Monoclinic Cs2Fe2I5Br from first principles

Cs2Fe2I5Br was built from CsFeBr3 (C2/m) by replacing 83.3% of the Br by I in an ordered pattern.

The geometry is from PBEsol (our DFT code, 420 eV cutoff) under symmetry constraints. Single-point runs followed with the hybrid HSE06 (VASP).

Computing times, on virtual CPUs of a shared AMD EPYC server
Method | k-points | One run
PBEsol (our DFT code) | 3×3×4 | 1.7 min on 1 CPU
r2SCAN (our DFT code) | 3×3×4 | 95 s on 2 CPUs
SCAN+rVV10 (VASP) | 3×3×4 | not given
HSE06 (VASP) | 2×2×2 | not given
PBEsol+DMFT (w2dynamics) | 6×4×4 | not given
One run is the wall time to compute the 10-atom cell from scratch, at fixed geometry with those k-points, plus any analysis of its bands, orbitals and charges, which differs between methods. DMFT's k-points and times are for primitive cells, which can have fewer atoms, and one run covers its bands and all the iterations of its loop.

Spin-orbit coupling is left out of the properties listed below, though the crystal holds I. The formation energy's elemental references include the Br2 molecule and the I2 molecule. Bulk Cs2Fe2I5Br was computed with parallel spins. At its relaxed geometry under PBEsol, the lower of two antiparallel starts ends within 15 meV per magnetic atom, so the true order is left open.

{"space_group": "Cm (No. 8)", "abc_angstrom": [13.065, 9.419, 6.529], "angles": [90, 96.04, 90], "sites": [["Fe", "4b", 0.0018, 0.3734, 0.9967], ["I", "2a", 0.3782, 0, 0.228], ["Br", "2a", 0.6174, 0, 0.7927], ["I", "4b", 0.1182, 0.2269, 0.262], ["I", "4b", 0.3832, 0.2732, 0.7347], ["Cs", "2a", 0.159, 0, 0.7749], ["Cs", "2a", 0.8391, 0, 0.2178]]}

Property | Method and value
Band gap (eV) | PBEsol gives 0.12, HSE06 gives 1.52
Formation energy (eV/atom) | PBEsol gives −0.922
Spin moment per atom (μB) | PBEsol gives 0.80, HSE06 gives 0.80
Volume per atom (Å³) | PBEsol gives 39.95

The PBEsol gap is so narrow that the bands may be crossed or inverted. The machine-learned potential SevenNet-l3i5 disagrees on the volume per atom, giving 48.73 Å³. r2SCAN in our DFT code disagrees on the volume per atom, giving 43.18 Å³. The hybrid HISS in our DFT code has no result, as its electronic state failed the program's own checks. Dynamical mean-field theory (PBEsol+DMFT in w2dynamics; U = 7.2 eV and J = 0.82 eV on Fe d; a static U of 3 eV on Br p and 3 eV on I p) describes the paramagnet at 600 K. Such results depend on U and J, and a gap is typically 0.6 eV off. The paramagnet is an insulator, whose states are 78% Fe d just below the gap and 89% just above. It has a gap of about 1.8 eV and unscreened d moments of up to 3.8 μB.

At 0 K, PBEsol finds it unstable, with imaginary vibration at the zone centre (down to 54i cm⁻¹), though r2SCAN in our DFT code finds no imaginary vibration at the zone centre.